Monoclinic Pd3LiAg2O6 from first principles

This crystal was derived from PdAgO2 (Pmmm) by replacing 33.3% of the Ag by Au in an ordered pattern, then replacing Au by Li.

Structure relaxed by r2SCAN in our DFT code. Relaxed separately: PBEsol (our DFT code) and the machine-learned potential SevenNet-0.

Computing times, on virtual CPUs of a shared AMD EPYC server
Method | k-points | One run
r2SCAN (our DFT code) | 7×6×4 | 70 s on 1 CPU
PBEsol (our DFT code) | 7×6×4 | 43 s on 1 CPU
r2SCAN (our DFT code, second run) | 7×6×4 | 53 s on 1 CPU
SevenNet-0 | n/a | under 1 s on 1 CPU
PBEsol+DMFT (w2dynamics) | 8×6×6 | not given
One run is the wall time to compute the 12-atom cell from scratch, at fixed geometry with those k-points, plus any analysis of its bands, orbitals and charges, which differs between methods. DMFT's k-points and times are for primitive cells, which can have fewer atoms, and one run covers its bands and all the iterations of its loop.

The density of states is a broadened average over interpolated bands, and can be 20% or more from the value at the Fermi level itself.

The crystal is monoclinic (P2/m). Its primitive cell in extended XYZ format, in Å:
12
Lattice="3.0105 3.1083 0 0 0 -5.413 -6.0061 3.0918 0" pbc="T T T"
O -2.998 4.766 -4.031
O -3.003 1.546 -4.052
O 0.002 1.434 -4.031
O -2.998 4.766 -1.382
O -3.003 1.546 -1.361
O 0.002 1.434 -1.382
Pd 1.505 1.554 -2.707
Pd -1.501 4.698 -2.707
Pd -1.495 1.502 -2.707
Li 0 0 0
Ag -2.986 3.197 0
Ag -0.01 3.003 0

At 0 K, r2SCAN finds no imaginary vibration at the zone centre.

Formation energy (eV/atom): r2SCAN gives −0.642, PBEsol gives −0.577, SevenNet-0 gives −0.551
Volume per atom (Å³): r2SCAN gives 12.62, PBEsol gives 12.45, SevenNet-0 gives 13.31
Bulk modulus (GPa): PBEsol gives 124, SevenNet-0 gives 103
Density of states within 0.4 eV of E_F (states/eV per atom): r2SCAN gives 0.36, PBEsol gives 0.37
Shear modulus (GPa): PBEsol gives 21, SevenNet-0 gives 24
Debye temperature from elasticity (K): PBEsol gives 253, SevenNet-0 gives 270

It has no band gap in r2SCAN, and the states at the Fermi level are mainly Pd d and O p. Local-orbital LDA in the program SIESTA disagrees on the formation energy, giving −0.873 eV/atom. Dynamical mean-field theory (PBEsol+DMFT in w2dynamics; U = 5.2 eV and J = 0.7 eV on Pd d; a static U of 8 eV on O p) describes the paramagnet at 600 K. Such results depend on U and J, and some true Mott insulators stay metals. The paramagnet is a Fermi liquid. It has a mass enhancement of 1.0 and no large unscreened d moment.